Relaxed structures: Co4Ni2Cu

The amount of Ru in Co4Ni2Cu was varied, by putting it in place of one Co atom (site 6 of 8) in cells of 42 and 14 atoms. In each cell the atoms and the lattice relaxed.

Co4Ni2Cu (P3m1), spin-polarized, relaxed in r2SCAN:
{"group": "P3m1", "cell": {"a": 2.473, "c": 28.398}, "sites": [["Co", "1b", "1/3", "2/3", 0.1792], ["Co", "1b", "1/3", "2/3", 0.3217], ["Co", "1b", "1/3", "2/3", 0.4636], ["Co", "1b", "1/3", "2/3", 0.6058], ["Co", "1c", "2/3", "1/3", 0.3907], ["Co", "1c", "2/3", "1/3", 0.5327], ["Co", "1c", "2/3", "1/3", 0.6744], ["Co", "1c", "2/3", "1/3", 0.9667], ["Cu", "1b", "1/3", "2/3", 0.749], ["Cu", "1c", "2/3", "1/3", 0.8232], ["Ni", "1b", "1/3", "2/3", 0.0372], ["Ni", "1b", "1/3", "2/3", 0.8966], ["Ni", "1c", "2/3", "1/3", 0.1088], ["Ni", "1c", "2/3", "1/3", 0.2503]]}

Ru substituting for Co (site 6 of 8) in Co4Ni2Cu (P3m1), 4.17% Ru, spin-polarized, relaxed in PBEsol:
{"group": "P31m", "cell": {"a": 4.273, "c": 28.114}, "sites": [["Co", "1a", 0, 0, 0.1796], ["Co", "1a", 0, 0, 0.3213], ["Co", "1a", 0, 0, 0.4625], ["Co", "2b", "1/3", "2/3", 0.1796], ["Co", "2b", "1/3", "2/3", 0.3213], ["Co", "2b", "1/3", "2/3", 0.4617], ["Co", "2b", "1/3", "2/3", 0.6044], ["Co", "3c", 0, 0.3331, 0.3913], ["Co", "3c", 0, 0.3334, 0.9673], ["Co", "3c", 0, 0.3382, 0.5321], ["Co", "3c", 0, 0.3395, 0.6751], ["Cu", "1a", 0, 0, 0.7486], ["Cu", "2b", "1/3", "2/3", 0.7493], ["Cu", "3c", 0, 0.333, 0.8237], ["Ni", "1a", 0, 0, 0.0374], ["Ni", "1a", 0, 0, 0.8972], ["Ni", "2b", "1/3", "2/3", 0.0374], ["Ni", "2b", "1/3", "2/3", 0.8972], ["Ni", "3c", 0, 0.3333, 0.1093], ["Ni", "3c", 0, 0.3334, 0.2504], ["Ru", "1a", 0, 0, 0.6042]]}

Ru substituting for Co (site 6 of 8) in Co4Ni2Cu (P3m1), 4.17% Ru, spin-polarized, relaxed in r2SCAN:
{"group": "P31m", "cell": {"a": 4.299, "c": 28.477}, "sites": [["Co", "1a", 0, 0, 0.1789], ["Co", "1a", 0, 0, 0.3206], ["Co", "1a", 0, 0, 0.4628], ["Co", "2b", "1/3", "2/3", 0.1788], ["Co", "2b", "1/3", "2/3", 0.3207], ["Co", "2b", "1/3", "2/3", 0.4616], ["Co", "2b", "1/3", "2/3", 0.6064], ["Co", "3c", 0, 0.3328, 0.3894], ["Co", "3c", 0, 0.3333, 0.9672], ["Co", "3c", 0, 0.3383, 0.6767], ["Co", "3c", 0, 0.3384, 0.5308], ["Cu", "1a", 0, 0, 0.7502], ["Cu", "2b", "1/3", "2/3", 0.751], ["Cu", "3c", 0, 0.3329, 0.8244], ["Ni", "1a", 0, 0, 0.0375], ["Ni", "1a", 0, 0, 0.8974], ["Ni", "2b", "1/3", "2/3", 0.0375], ["Ni", "2b", "1/3", "2/3", 0.8974], ["Ni", "3c", 0, 0.3334, 0.1087], ["Ni", "3c", 0, 0.3334, 0.2497], ["Ru", "1a", 0, 0, 0.6053]]}

Ru substituting for Co (site 6 of 8) in Co4Ni2Cu (P3m1), 12.5% Ru, spin-polarized, relaxed in PBEsol:
14
Lattice="2.4952 0 0 -1.2476 2.1609 0 0 0 28.0479" pbc="T T T"
Ni 0 1.441 1.058
Ni 1.248 0.72 3.065
Co 0 1.441 5.025
Ni 1.248 0.72 7
Co 0 1.441 8.98
Co 1.248 0.72 10.936
Co 0 1.441 12.906
Co 1.248 0.72 14.866
Ru 0 1.441 16.954
Co 1.248 0.72 19
Cu 0 1.441 21.059
Cu 1.248 0.72 23.142
Ni 0 1.441 25.195
Co 1.248 0.72 27.149

Ru substituting for Co (site 6 of 8) in Co4Ni2Cu (P3m1), 12.5% Ru, spin-polarized, relaxed in r2SCAN:
14
Lattice="2.5046 0 0 -1.2523 2.169 0 0 0 28.5054" pbc="T T T"
Ni 0 1.446 1.083
Ni 1.252 0.723 3.101
Co 0 1.446 5.087
Ni 1.252 0.723 7.092
Co 0 1.446 9.105
Co 1.252 0.723 11.053
Co 0 1.446 13.107
Co 1.252 0.723 15.053
Ru 0 1.446 17.254
Co 1.252 0.723 19.364
Cu 0 1.446 21.46
Cu 1.252 0.723 23.554
Ni 0 1.446 25.624
Co 1.252 0.723 27.6
